Mg3Cd2HgTe6 (Cm)

The starting structure is that of CdTe (P6_3mc), with 1/2 of the Cd replaced by Mg and 1/6 of the Cd replaced by Hg in one ordered arrangement.

How was it computed?
The geometry is from HSE06 (VASP, 450 eV cutoff) under symmetry constraints. Values from r2SCAN (VASP) and the machine-learned potential PET-MAD-S 1.6 follow a separate relaxation.

Computing times, on virtual CPUs of a shared Intel Xeon server
Method | k-points | One run
HSE06 (VASP) | 3×3×2 | not given
r2SCAN (VASP) | 6×6×3 | not given
GLLB-SC (GPAW) | 6×6×3 | 3.2 min on 6 CPUs
M06-SX (VASP) | 3×3×2 | not given
PET-MAD-S 1.6 | n/a | under 1 s on 1 CPU
One run is the wall time to compute the 12-atom cell from scratch, at fixed geometry with those k-points, plus any analysis of its bands, orbitals and charges, which differs between methods. Semilocal runs correct the energies, forces and stresses of HSE06 (VASP) for a coarse k-mesh, and a single run's time leaves them out.

Spin-orbit coupling is left out of the properties listed below, though the crystal holds Hg and Te. The HSE06 k-mesh is coarse, which can put its gap about 0.1 eV off.

What does the calculation predict?
Property | Method and value
Band gap (eV) | HSE06 gives 1.79, r2SCAN gives 1.40
Formation energy (eV/atom) | HSE06 gives −0.753, r2SCAN gives −0.743, PET-MAD-S 1.6 gives −0.771
Volume per atom (Å³) | HSE06 gives 34.53, r2SCAN gives 34.55, PET-MAD-S 1.6 gives 34.56
Bulk modulus (GPa) | PET-MAD-S 1.6 gives 37

In HSE06 the gap is direct; the valence edge is mainly Te p. vdW-DF2 typically makes a semiconductor's gap 1.0 eV too narrow. VdW-DF2 in the program VASP disagrees on the band gap, giving 0.84 eV.

What is known of its stability?
At 0 K, PET-MAD-S 1.6 finds no imaginary vibration in a supercell of 48 atoms.

Where are the atoms?
The crystal is monoclinic (Cm). Its primitive cell in extended XYZ format, in Å:
12
Lattice="0 -4.6101 0 8.5165 2.305 0.002 -2.9352 0 10.5525" pbc="T T T"
Mg 4.943 0 9.383
Mg 1.242 0 2.33
Mg 1.013 -2.305 9.979
Cd -0.843 0 6.468
Cd 3.091 -2.305 5.882
Te -1.073 -2.305 8.111
Te 1.641 0 5.096
Te 5.598 -2.305 4.538
Te -0.163 -2.305 1.586
Te 3.711 0 0.994
Te 3.508 -2.305 8.695
Hg 5.829 0 2.902